Computed properties of K5NaSb2 (P3m1)

This crystal was modelled from Na3Sb (P63/mmc) by replacing 83.3% of the Na by K in an ordered pattern.

How was it computed?
Structure relaxed by r2SCAN in the program VASP. Also run on that structure: the hybrid PBE0@PBE (GPAW). Relaxed separately: PBEsol (GPAW) and the machine-learned potential PET-OMAD-S.

Computing times, on virtual CPUs of a shared Intel Xeon server
Method | k-points | One run
r2SCAN (VASP) | 6×6×3 | not given
r2SCAN (GPAW) | 6×6×3 | 15 min on 8 CPUs
PBEsol (GPAW) | 6×6×3 | 3.2 min on 2 CPUs
MS2 (VASP) | 6×6×3 | not given
PBE0@PBE (GPAW) | 3×3×2 | 88 s on 4 CPUs
PET-OMAD-S | n/a | under 1 s on 1 CPU
One run is the wall time to compute the 8-atom cell from scratch, at fixed geometry with those k-points, plus any analysis of its bands, orbitals and charges, which differs between methods.

What does the calculation predict?
Method | Band gap (eV) | Formation energy (eV/atom) | Volume per atom (Å³) | Harmonic-mean electron mass (m_e)
r2SCAN | 0.74 | −0.531 | 41.06 | 0.150
PBE0@PBE | 1.43 | n/a | n/a | n/a
PBEsol | 0.37 | −0.393 | 39.68 | 0.099
PET-OMAD-S | n/a | −0.394 | 39.82 | n/a

In r2SCAN the gap is indirect; the valence edge is mainly Sb p; the conduction edge is mainly Sb s and K s.

What is known of its stability?
At 0 K, PET-OMAD-S finds almost no stiffness against one strain. Its r2SCAN energy of mixing from Na3Sb and K3Sb in the P63/mmc structure is +26 meV/atom.

Where are the atoms?
The crystal is trigonal (P3m1). Its primitive cell in extended XYZ format, in Å:
8
Lattice="5.2185 -3.0129 0 0 6.0258 0 0 0 10.4462" pbc="T T T"
K 3.479 0 9.533
K 1.739 3.013 4.417
K 0 0 2.786
K 0 0 7.598
K 1.739 3.013 0.92
Na 3.479 0 5.939
Sb 1.739 3.013 7.838
Sb 3.479 0 2.753